Relaxed structures: ZrN

In ZrN, one Zr atom in 16 was replaced by Sc, Sn or Hf. All runs used one cell of 32 atoms, in which the atoms and the lattice relaxed.

Sc substituting for Zr in ZrN (Fm-3m), 1 in 16, relaxed in PBE (VASP):
{"group": "Im-3m", "cell": {"a": 9.181}, "sites": [["N", "8c", 0.25, 0.25, 0.25], ["N", "12d", 0, 0.25, 0.5], ["N", "12e", 0, 0, 0.2479], ["Sc", "2a", 0, 0, 0], ["Zr", "6b", 0, 0, 0.5], ["Zr", "24h", 0, 0.2498, 0.2498]]}

Sn substituting for Zr in ZrN (Fm-3m), 1 in 16, relaxed in PBE (VASP):
{"group": "Im-3m", "cell": {"a": 9.235}, "sites": [["N", "8c", 0.25, 0.25, 0.25], ["N", "12d", 0, 0.25, 0.5], ["N", "12e", 0, 0, 0.2539], ["Sn", "2a", 0, 0, 0], ["Zr", "6b", 0, 0, 0.5], ["Zr", "24h", 0, 0.2533, 0.2533]]}

Hf substituting for Zr in ZrN (Fm-3m), 1 in 16, relaxed in PBE (VASP):
{"group": "Im-3m", "cell": {"a": 9.186}, "sites": [["Hf", "2a", 0, 0, 0], ["N", "8c", 0.25, 0.25, 0.25], ["N", "12d", 0, 0.25, 0.5], ["N", "12e", 0, 0, 0.2457], ["Zr", "6b", 0, 0, 0.5], ["Zr", "24h", 0, 0.2509, 0.2509]]}
